Orthorhombic V2Ga from first principles

V2Ga was modelled from V2Al (I4/mmm) by relaxing it anew from a structure of space group Cmcm, then replacing Al by Ga.

Structure relaxed by r2SCAN in the program VASP. Also run on that structure: the hybrid HSE06 (our DFT code). Relaxed separately: PBEsol (VASP) and the machine-learned potential PET-MAD-S 1.6.

Computing times, on virtual CPUs of a shared AMD EPYC server
Method | k-points | One run
r2SCAN (VASP) | 9×9×9 | not given
PBEsol (VASP) | 9×9×9 | not given
r2SCAN+D3(BJ)-ATM (our DFT code) | 9×9×9 | 28 s on 1 CPU
HSE06 (our DFT code) | 7×7×7 | 30 s on 4 CPUs
PET-MAD-S 1.6 | n/a | under 1 s on 1 CPU
One run is the wall time to compute the 6-atom cell from scratch, at fixed geometry with those k-points, plus any analysis of its bands, orbitals and charges, which differs between methods.

The cell's proportions changed by 63% as it relaxed. Optical values are for the mean permittivity over polarisations, from direct transitions, broadened by 0.1 eV or more, and lack excitons, local fields and phonons. They have a k-mesh of their own (14×14×14), which can leave them a few per cent off. Free electrons have Gaussian fillings of 0.2 eV here, and an assumed damping of 0.1 eV. In tests on known metals, the reflectance of orange or red light was typically 5 points off, but up to 30 in coloured ones such as copper and gold. In tests on known crystals, the index and extinction at 193 nm were typically 0.1 off, and at times 0.6. HSE06 tends to make a metal's bands too wide and its moments too large, so a GGA is often nearer to measurement. The density of states is a broadened average over interpolated bands, and can be 20% or more from the value at the Fermi level itself.

data_V2Ga
_symmetry_space_group_name_H-M 'Cmcm'
_symmetry_Int_Tables_number 63
_cell_length_a 4.084
_cell_length_b 12.039
_cell_length_c 3.323
_cell_angle_alpha 90
_cell_angle_beta 90
_cell_angle_gamma 90
loop_
_atom_site_label
_atom_site_fract_x
_atom_site_fract_y
_atom_site_fract_z
Ga1 0 0.5913 0.25
V1 0 0.0788 0.75
V2 0 0.238 0.25

At 0 K, LDA in our DFT code finds no imaginary vibration at the zone centre.

Property | Method and value
Formation energy (eV/atom) | r2SCAN gives −0.239, PBEsol gives −0.213, PET-MAD-S 1.6 gives −0.254
Volume per atom (Å³) | r2SCAN gives 13.62, PBEsol gives 13.34, PET-MAD-S 1.6 gives 13.59
Reflectance at 589 nm (%) | r2SCAN gives 56.0, PBEsol gives 59.0
Refractive index at 589 nm | r2SCAN gives 4.03, PBEsol gives 3.97
Extinction coefficient at 193 nm | r2SCAN gives 2.43, PBEsol gives 2.60
Bulk modulus (GPa) | PET-MAD-S 1.6 gives 157
Density of states at E_F (states/eV per atom) | r2SCAN gives 0.68, HSE06 gives 0.51, PBEsol gives 0.77
Shear modulus (GPa) | PET-MAD-S 1.6 gives 82
Debye temperature from elasticity (K) | PET-MAD-S 1.6 gives 477

It has no band gap in r2SCAN, and the states at the Fermi level are mainly V d. It has none in HSE06 either.